Nb3VCu8 (C2/m)

Nb3VCu8 was modelled from NbPd2 (Immm) by replacing Pd by Cu, then replacing 25% of the Nb by V in an ordered pattern.

How was it computed?
VASP relaxed the cell in r2SCAN, with PBE PAW potentials (V_sv, Cu, Nb_sv), a 500 eV cutoff, Gaussian smearing of 0.1 eV. A copy was also relaxed with PBEsol (GPAW), the machine-learned potential PET-OMat-S and BEEF-vdW (VASP).

Computing times, on virtual CPUs of a shared Intel Xeon server
Method | k-points | One run
r2SCAN (VASP) | 7×6×6 | not given
PBEsol (GPAW) | 7×6×6 | 2.6 min on 8 CPUs
BEEF-vdW (VASP) | 7×6×6 | not given
PET-OMat-S | n/a | under 1 s on 1 CPU
One run is the wall time to compute the 12-atom cell from scratch, at fixed geometry with those k-points, plus any analysis of its bands, orbitals and charges, which differs between methods.

BEEF-vdW is a GGA with nonlocal correlation for dispersion forces, fitted with surface chemistry in mind. The density of states is a broadened average over interpolated bands, and can be 20% or more from the value at the Fermi level itself.

Where are the atoms?
Monoclinic, C2/m (No. 12), with a = 8.660 Å, b = 7.836 Å, c = 4.724 Å, β = 95.7°
V 2a (0, 0, 0)
Nb 4i (0.755, 0, 0.237), 2d (0, 1/2, 1/2)
Cu 8j (0.245, 0.168, 0.254), 4h (0, 0.166, 1/2), 4g (0, 0.323, 0)

What is known of its stability?
At 0 K, PET-OMat-S finds no imaginary vibration in a supercell of 24 atoms. In r2SCAN it is unstable against its elements.

What does the calculation predict?
Property | r2SCAN | PBEsol | PET-OMat-S | BEEF-vdW
Formation energy (eV/atom) | 0.122 | 0.106 | 0.116 | 0.140
Volume per atom (Å³) | 13.29 | 13.13 | 13.60 | 13.86
Bulk modulus (GPa) | n/a | n/a | 155 | n/a
Density of states within 0.4 eV of E_F (states/eV per atom) | 0.56 | 0.63 | n/a | 0.69

It has no band gap in r2SCAN, and the states at the Fermi level are mainly Nb d, V d and Cu d.